Relaxed structures: AlBN2

In AlBN2, one N atom in 16 (4-fold site) was replaced by C, O or S. All runs used one cell of 32 atoms, in which the atoms and the lattice relaxed.

AlBN2 (Pm), relaxed in r2SCAN (VASP):
{"group": "Pm", "cell": {"a": 3.135, "b": 2.785, "c": 4.482, "beta": 103.24}, "sites": [["Al", "1b", 0.3772, 0.5, 0.5495], ["B", "1a", 0.0592, 0, 0.9991], ["N", "1a", 0.278, 0, 0.3003], ["N", "1b", 0.9559, 0.5, 0.816]]}

C substituting for N (4-fold site) in AlBN2 (Pm), 1 in 16, spin-polarized, relaxed in r2SCAN (VASP):
32
Lattice="0 5.318 4.2093 -5.6057 -1.0302 4.3968 5.6057 -1.0302 4.3968" pbc="T T T"
N -0.011 1.588 2.989
B -0.001 5.096 4.217
B -2.772 1.925 4.319
B -0.03 1.925 4.319
B 2.706 1.923 4.362
N -1.401 2.059 5.116
N 1.333 2.062 5.122
N 4.204 -1.168 5.203
N -4.209 -1.103 5.208
N 1.406 -1.103 5.208
N -1.401 -1.025 5.201
Al -1.401 3.643 6.227
Al 1.395 3.666 6.215
Al 4.204 0.402 6.295
Al -4.207 0.494 6.315
Al 1.404 0.494 6.315
Al -1.401 0.522 6.361
N -2.802 3.742 7.302
N 0 3.742 7.302
N 2.802 3.772 7.281
N -2.823 0.567 7.421
N 0.02 0.567 7.421
N 2.814 0.558 7.386
B -2.803 4.107 8.617
B 0 4.107 8.617
B 2.804 4.066 8.614
B 0.096 0.893 8.759
N 1.469 1.031 9.519
C -1.401 1.058 9.474
Al 1.407 2.636 10.612
Al -1.401 2.746 10.59
N 0.001 2.742 11.678

C substituting for N (4-fold site) in AlBN2 (Pm), 1 in 16, spin-polarized, relaxed in PBEsol (VASP):
32
Lattice="0 5.3934 4.3085 -5.5957 -0.9325 4.3584 5.5957 -0.9325 4.3584" pbc="T T T"
N -0.009 1.616 3.031
B -2.771 2.043 4.346
B -0.027 2.043 4.346
B 0.001 5.206 4.318
B 2.72 2.029 4.381
N 4.197 -1.008 5.149
N -1.399 -0.889 5.139
N -1.399 2.198 5.125
N 1.335 2.2 5.127
N -4.199 -0.953 5.15
N 1.401 -0.953 5.15
Al 4.197 0.537 6.279
Al -4.202 0.611 6.293
Al -1.399 0.613 6.345
Al 1.404 0.611 6.293
Al -1.399 3.749 6.286
Al 1.397 3.767 6.271
N -2.821 0.672 7.418
N 0.023 0.672 7.418
N 2.807 0.684 7.389
N -2.8 3.854 7.373
N 0.002 3.854 7.373
N 2.794 3.886 7.36
B 0.078 1.096 8.74
B -2.796 4.305 8.673
B -0.002 4.305 8.673
B 2.797 4.274 8.677
C -1.399 1.303 9.446
N 1.463 1.268 9.486
Al 1.401 2.835 10.629
Al -1.399 2.917 10.62
N 0.003 2.953 11.719

O substituting for N (4-fold site) in AlBN2 (Pm), 1 in 16, relaxed in r2SCAN (VASP):
32
Lattice="-0.0366 5.151 4.1415 -5.7127 -1.073 4.4662 5.6623 -1.0972 4.3965" pbc="T T T"
N -0.052 1.641 2.924
B -0.084 4.918 4.161
B -2.701 1.797 4.341
B -0.063 1.828 4.301
B 2.63 1.821 4.354
N -1.406 1.913 5.122
N 1.281 1.926 5.089
N 4.2 -1.182 5.217
N -4.338 -1.175 5.278
N -1.487 -1.19 5.302
N 1.354 -1.208 5.265
O 3.811 1.944 5.258
Al 1.297 3.535 6.19
Al -1.513 3.551 6.206
Al 1.394 0.396 6.258
Al 4.179 0.404 6.284
Al -4.306 0.369 6.402
Al -1.479 0.407 6.401
N -2.921 3.579 7.299
N -0.105 3.588 7.282
N 2.713 3.59 7.257
N 2.784 0.424 7.398
N -0.01 0.462 7.439
N -2.892 0.47 7.486
B 0.66 0.677 8.525
B -0.108 3.847 8.631
B 2.735 3.84 8.6
B -2.936 3.857 8.644
N 1.569 0.841 9.563
Al 1.321 2.468 10.648
Al -1.592 2.452 10.654
N -0.135 2.457 11.671

O substituting for N (4-fold site) in AlBN2 (Pm), 1 in 16, relaxed in PBEsol (VASP):
32
Lattice="-0.0352 5.1895 4.1963 -5.7075 -1.0229 4.451 5.6647 -1.0517 4.39" pbc="T T T"
N -0.052 1.667 2.943
B -0.083 4.97 4.219
B -0.061 1.886 4.321
B -2.7 1.851 4.365
B 2.631 1.873 4.376
N -1.398 1.983 5.132
N 1.28 1.996 5.1
N -4.333 -1.099 5.249
N 1.358 -1.134 5.243
N 4.203 -1.11 5.197
N -1.483 -1.114 5.277
O 3.811 2.012 5.272
Al -1.508 3.602 6.243
Al 1.301 3.585 6.227
Al 1.397 0.454 6.265
Al 4.181 0.459 6.29
Al -4.299 0.426 6.403
Al -1.476 0.466 6.398
N -2.916 3.621 7.348
N -0.1 3.648 7.33
N 2.716 3.633 7.309
N 2.785 0.475 7.418
N -2.886 0.518 7.498
N -0.012 0.525 7.453
B 0.678 0.778 8.526
B 2.738 3.937 8.649
B -0.103 3.947 8.676
B -2.931 3.955 8.687
N 1.591 0.96 9.57
Al -1.584 2.556 10.68
Al 1.329 2.567 10.678
N -0.128 2.568 11.709

S substituting for N (4-fold site) in AlBN2 (Pm), 1 in 16, spin-polarized, relaxed in r2SCAN (VASP):
32
Lattice="0 5.1319 4.0675 -5.6497 -1.2518 4.5713 5.6497 -1.2518 4.5713" pbc="T T T"
N 0.025 1.485 2.993
B 0.023 4.841 4.146
B 2.56 1.7 4.234
B -2.789 1.665 4.358
B -0.035 1.665 4.358
N -1.412 1.731 5.144
N 1.335 1.76 5.133
N -4.234 -1.48 5.438
N 1.409 -1.48 5.438
N -1.412 -1.371 5.423
Al -1.412 3.328 6.232
Al 1.41 3.438 6.23
Al -4.279 0.222 6.389
Al 1.454 0.222 6.389
Al -1.412 0.302 6.432
Al 4.237 -0.12 6.63
N -2.819 3.461 7.315
N -0.006 3.461 7.315
N 2.793 3.607 7.343
N -2.867 0.352 7.466
N 0.042 0.352 7.466
N 2.8 0.233 7.564
B -2.827 3.61 8.685
B 0.002 3.61 8.685
B 2.801 3.589 8.718
B 0.265 0.448 8.806
N 4.237 3.549 9.516
N 1.49 0.508 9.705
S -1.412 0.494 9.823
Al 1.414 2.187 10.802
Al -1.412 2.525 10.931
N 0.032 2.355 11.914

S substituting for N (4-fold site) in AlBN2 (Pm), 1 in 16, spin-polarized, relaxed in PBEsol (VASP):
32
Lattice="0 5.1273 4.0876 -5.6446 -1.2445 4.5861 5.6446 -1.2445 4.5861" pbc="T T T"
N 0.029 1.486 3.01
B 0.022 4.835 4.172
B 2.564 1.704 4.257
B -2.787 1.668 4.379
B -0.035 1.668 4.379
N 1.333 1.765 5.147
N -1.411 1.734 5.153
N -4.228 -1.471 5.448
N 1.406 -1.471 5.448
N -1.411 -1.362 5.428
Al -1.411 3.323 6.255
Al 1.41 3.437 6.253
Al -4.274 0.23 6.407
Al 1.452 0.23 6.407
Al -1.411 0.309 6.449
Al 4.233 -0.129 6.661
N -2.817 3.464 7.348
N -0.006 3.464 7.348
N 2.789 3.608 7.379
N -2.862 0.359 7.497
N 0.039 0.359 7.497
N 2.793 0.241 7.596
B -2.825 3.616 8.724
B 0.002 3.616 8.724
B 0.258 0.459 8.843
B 2.801 3.591 8.758
N 4.233 3.551 9.543
N 1.49 0.521 9.733
S -1.411 0.504 9.861
Al 1.412 2.193 10.839
Al -1.411 2.544 10.974
N 0.033 2.363 11.965
